Relaxed structures: Co2ZrSi2

Biaxial strain was applied to Co2ZrSi2 in the (100) plane. Positive strain is tensile. The atoms and the rest of the lattice relaxed, so that the only stress is the imposed one.

Co2ZrSi2 (I4/mmm), -1.5% biaxial strain in the (100) plane, relaxed in r2SCAN (VASP):
{"group": "Immm", "cell": {"a": 3.663, "b": 3.761, "c": 9.456}, "sites": [["Co", "4j", 0, 0.5, 0.2519], ["Si", "4i", 0, 0, 0.3773], ["Zr", "2a", 0, 0, 0]]}

Co2ZrSi2 (I4/mmm), -1.5% biaxial strain in the (100) plane, relaxed in PBEsol (VASP):
{"group": "Immm", "cell": {"a": 3.649, "b": 3.75, "c": 9.44}, "sites": [["Co", "4j", 0, 0.5, 0.2521], ["Si", "4i", 0, 0, 0.3776], ["Zr", "2a", 0, 0, 0]]}

Co2ZrSi2 (I4/mmm), +1.5% biaxial strain in the (100) plane, relaxed in r2SCAN (VASP):
{"group": "Immm", "cell": {"a": 3.679, "b": 3.775, "c": 9.744}, "sites": [["Co", "4j", 0, 0.5, 0.2518], ["Si", "4i", 0, 0, 0.3773], ["Zr", "2a", 0, 0, 0]]}

Co2ZrSi2 (I4/mmm), +1.5% biaxial strain in the (100) plane, relaxed in PBEsol (VASP):
{"group": "Immm", "cell": {"a": 3.66, "b": 3.76, "c": 9.727}, "sites": [["Co", "4j", 0, 0.5, 0.252], ["Si", "4i", 0, 0, 0.3778], ["Zr", "2a", 0, 0, 0]]}

Co2ZrSi2 (I4/mmm), +3% biaxial strain in the (100) plane, relaxed in r2SCAN (VASP):
{"group": "Immm", "cell": {"a": 3.639, "b": 3.831, "c": 9.888}, "sites": [["Co", "4j", 0, 0.5, 0.2536], ["Si", "4i", 0, 0, 0.3772], ["Zr", "2a", 0, 0, 0]]}

Co2ZrSi2 (I4/mmm), +3% biaxial strain in the (100) plane, relaxed in PBEsol (VASP):
{"group": "Immm", "cell": {"a": 3.616, "b": 3.816, "c": 9.871}, "sites": [["Co", "4j", 0, 0.5, 0.2539], ["Si", "4i", 0, 0, 0.3778], ["Zr", "2a", 0, 0, 0]]}

Co2ZrSi2 (I4/mmm), +3% biaxial strain in the (100) plane, relaxed in LDA (GPAW):
{"group": "Immm", "cell": {"a": 3.591, "b": 3.794, "c": 9.794}, "sites": [["Co", "4j", 0, 0.5, 0.254], ["Si", "4i", 0, 0, 0.3777], ["Zr", "2a", 0, 0, 0]]}

Co2ZrSi2 (I4/mmm), +3% biaxial strain in the (100) plane, other dimensions held, relaxed in r2SCAN (VASP):
{"group": "Immm", "cell": {"a": 3.719, "b": 3.831, "c": 9.888}, "sites": [["Co", "4j", 0, 0.5, 0.252], ["Si", "4i", 0, 0, 0.3765], ["Zr", "2a", 0, 0, 0]]}

Co2ZrSi2 (I4/mmm), +3% biaxial strain in the (100) plane, other dimensions held, relaxed in PBEsol (VASP):
{"group": "Immm", "cell": {"a": 3.705, "b": 3.816, "c": 9.871}, "sites": [["Co", "4j", 0, 0.5, 0.2521], ["Si", "4i", 0, 0, 0.3771], ["Zr", "2a", 0, 0, 0]]}
